Relaxed structures: AgGaO2

The amount of Hf in AgGaO2 was varied, by putting it in place of one Ga atom in cells of 28 and 16 atoms. In each cell the atoms and the lattice relaxed.

Hf substituting for Ga in AgGaO2 (R-3m), 14.3% Hf, relaxed in r2SCAN (our DFT code):
{"group": "R-3", "cell": {"a": 7.984, "c": 19.02}, "sites": [["Ag", "3a", 0, 0, 0], ["Ag", "18f", 0.0468, 0.2388, 0.6683], ["Ga", "18f", 0.0419, 0.2314, 0.1662], ["Hf", "3b", 0, 0, 0.5], ["O", "6c", 0, 0, 0.1128], ["O", "18f", 0.0436, 0.2367, 0.7813], ["O", "18f", 0.0497, 0.247, 0.5547]]}

Hf substituting for Ga in AgGaO2 (R-3m), 14.3% Hf, relaxed in PBEsol (our DFT code):
{"group": "R-3", "cell": {"a": 7.987, "c": 18.871}, "sites": [["Ag", "3a", 0, 0, 0], ["Ag", "18f", 0.0467, 0.2386, 0.6681], ["Ga", "18f", 0.042, 0.2316, 0.1662], ["Hf", "3b", 0, 0, 0.5], ["O", "6c", 0, 0, 0.1121], ["O", "18f", 0.0434, 0.2368, 0.7806], ["O", "18f", 0.0496, 0.2466, 0.5553]]}

Hf substituting for Ga in AgGaO2 (R-3m), 14.3% Hf, relaxed in SG4 (VASP):
{"group": "R-3", "cell": {"a": 7.985, "c": 18.889}, "sites": [["Ag", "3a", 0, 0, 0], ["Ag", "18f", 0.0467, 0.2384, 0.6681], ["Ga", "18f", 0.0422, 0.2318, 0.1662], ["Hf", "3b", 0, 0, 0.5], ["O", "6c", 0, 0, 0.112], ["O", "18f", 0.0435, 0.2368, 0.7806], ["O", "18f", 0.0494, 0.2456, 0.5553]]}

Hf substituting for Ga in AgGaO2 (R-3m), 14.3% Hf, relaxed in HSE06 (our DFT code):
{"group": "R-3", "cell": {"a": 8.023, "c": 18.975}, "sites": [["Ag", "3a", 0, 0, 0], ["Ag", "18f", 0.0467, 0.2381, 0.6684], ["Ga", "18f", 0.0418, 0.2312, 0.1662], ["Hf", "3b", 0, 0, 0.5], ["O", "6c", 0, 0, 0.1127], ["O", "18f", 0.0437, 0.2366, 0.7816], ["O", "18f", 0.0498, 0.2468, 0.5545]]}

Hf substituting for Ga in AgGaO2 (R-3m), 25% Hf, relaxed in r2SCAN (our DFT code):
{"group": "R-3m", "cell": {"a": 6.079, "c": 19.366}, "sites": [["Ag", "3a", 0, 0, 0], ["Ag", "9e", 0, 0.5, 0], ["Ga", "9d", 0, 0.5, 0.5], ["Hf", "3b", 0, 0, 0.5], ["O", "6c", 0, 0, 0.1159], ["O", "18h", 0.0094, 0.5047, 0.8868]]}

Hf substituting for Ga in AgGaO2 (R-3m), 25% Hf, relaxed in PBEsol (our DFT code):
{"group": "R-3m", "cell": {"a": 6.085, "c": 19.151}, "sites": [["Ag", "3a", 0, 0, 0], ["Ag", "9e", 0, 0.5, 0], ["Ga", "9d", 0, 0.5, 0.5], ["Hf", "3b", 0, 0, 0.5], ["O", "6c", 0, 0, 0.115], ["O", "18h", 0.0088, 0.5044, 0.8877]]}

Hf substituting for Ga in AgGaO2 (R-3m), 25% Hf, relaxed in SG4 (VASP):
{"group": "R-3m", "cell": {"a": 6.079, "c": 19.177}, "sites": [["Ag", "3a", 0, 0, 0], ["Ag", "9e", 0, 0.5, 0], ["Ga", "9d", 0, 0.5, 0.5], ["Hf", "3b", 0, 0, 0.5], ["O", "6c", 0, 0, 0.115], ["O", "18h", 0.0076, 0.5038, 0.8877]]}

Hf substituting for Ga in AgGaO2 (R-3m), 25% Hf, relaxed in HSE06 (our DFT code):
{"group": "R-3m", "cell": {"a": 6.106, "c": 19.348}, "sites": [["Ag", "3b", 0, 0, 0.5], ["Ag", "9d", 0, 0.5, 0.5], ["Ga", "9e", 0, 0.5, 0], ["Hf", "3a", 0, 0, 0], ["O", "6c", 0, 0, 0.3847], ["O", "18h", 0.0097, 0.5049, 0.3862]]}
